Relaxed structures: In2GeSiO7

Biaxial strain was applied to In2GeSiO7 in the (100) plane. Positive strain is tensile. Indices refer to the conventional cell of the ordered crystal (Cm). The atoms and the rest of the lattice relaxed, so that the only stress is the imposed one.

In2GeSiO7 (Cm), -1.6% biaxial strain in the (100) plane, relaxed in PBEsol (VASP):
{"group": "Cm", "cell": {"a": 6.695, "b": 8.63, "c": 4.771, "beta": 101.42}, "sites": [["Ge", "2a", 0.2656, 0.5, 0.5896], ["In", "4b", 0.4964, 0.196, 0.9997], ["O", "2a", 0.017, 0, 0.5394], ["O", "2a", 0.1142, 0.5, 0.2484], ["O", "2a", 0.4104, 0, 0.7018], ["O", "4b", 0.2341, 0.1562, 0.2219], ["O", "4b", 0.2532, 0.3279, 0.7801], ["Si", "2a", 0.2253, 0, 0.4175]]}

In2GeSiO7 (Cm), -0.8% biaxial strain in the (100) plane, relaxed in PBEsol (VASP):
{"group": "Cm", "cell": {"a": 6.649, "b": 8.7, "c": 4.81, "beta": 101.73}, "sites": [["Ge", "2a", 0.2645, 0.5, 0.5921], ["In", "4b", 0.4965, 0.1945, 0], ["O", "2a", 0.0168, 0, 0.5385], ["O", "2a", 0.1138, 0.5, 0.2498], ["O", "2a", 0.412, 0, 0.6996], ["O", "4b", 0.2333, 0.1553, 0.2206], ["O", "4b", 0.2541, 0.3288, 0.7819], ["Si", "2a", 0.225, 0, 0.4151]]}

In2GeSiO7 (Cm), +0.8% biaxial strain in the (100) plane, relaxed in PBEsol (VASP):
{"group": "Cm", "cell": {"a": 6.547, "b": 8.84, "c": 4.887, "beta": 102.2}, "sites": [["Ge", "2a", 0.2608, 0.5, 0.5966], ["In", "4b", 0.4968, 0.1918, 0.0005], ["O", "2a", 0.0169, 0, 0.5398], ["O", "2a", 0.1139, 0.5, 0.2513], ["O", "2a", 0.4164, 0, 0.6939], ["O", "4b", 0.2314, 0.1533, 0.2181], ["O", "4b", 0.2557, 0.3301, 0.7851], ["Si", "2a", 0.2241, 0, 0.4108]]}

In2GeSiO7 (Cm), +1.6% biaxial strain in the (100) plane, relaxed in PBEsol (VASP):
{"group": "Cm", "cell": {"a": 6.49, "b": 8.91, "c": 4.926, "beta": 102.32}, "sites": [["Ge", "2a", 0.2579, 0.5, 0.5986], ["In", "4b", 0.4969, 0.1906, 0.001], ["O", "2a", 0.0172, 0, 0.5422], ["O", "2a", 0.1147, 0.5, 0.2512], ["O", "2a", 0.4194, 0, 0.6902], ["O", "4b", 0.2303, 0.1523, 0.2171], ["O", "4b", 0.2565, 0.3305, 0.7865], ["Si", "2a", 0.2234, 0, 0.4088]]}

In2GeSiO7 (Cm), +1.6% biaxial strain in the (100) plane, other dimensions held, relaxed in PBEsol (VASP):
{"group": "Cm", "cell": {"a": 6.605, "b": 8.91, "c": 4.926, "beta": 102.19}, "sites": [["Ge", "2a", 0.2643, 0.5, 0.5964], ["In", "4b", 0.4974, 0.1908, 0.0008], ["O", "2a", 0.0143, 0, 0.5279], ["O", "2a", 0.1101, 0.5, 0.2568], ["O", "2a", 0.4115, 0, 0.6957], ["O", "4b", 0.2318, 0.1529, 0.2168], ["O", "4b", 0.2583, 0.3328, 0.7898], ["Si", "2a", 0.2246, 0, 0.4085]]}
